Relaxed structures: Ce2O2Cl5

In Ce2O2Cl5, every O atom was replaced by N or S. Each began in the structure of Ce2O2Cl5, and the atoms and the lattice relaxed within its symmetry.

Ce2O2Cl5 (Cmmm), unstable to distortion according to a learned potential, relaxed in PBEsol+D3(BJ)-ATM:
{"group": "Cmmm", "cell": {"a": 8.262, "b": 13.51, "c": 4.095}, "sites": [["Ce", "4i", 0, 0.2061, 0], ["Cl", "2a", 0, 0, 0], ["Cl", "8p", 0.193, 0.3721, 0], ["O", "4j", 0, 0.2049, 0.5]]}

Ce2N2Cl5 (Cmmm), unstable to distortion according to a learned potential, relaxed in PBEsol+D3(BJ)-ATM:
{"group": "Cmmm", "cell": {"a": 8.252, "b": 13.511, "c": 4.025}, "sites": [["Ce", "4i", 0, 0.2055, 0], ["Cl", "2a", 0, 0, 0], ["Cl", "8p", 0.1928, 0.3716, 0], ["N", "4j", 0, 0.2056, 0.5]]}
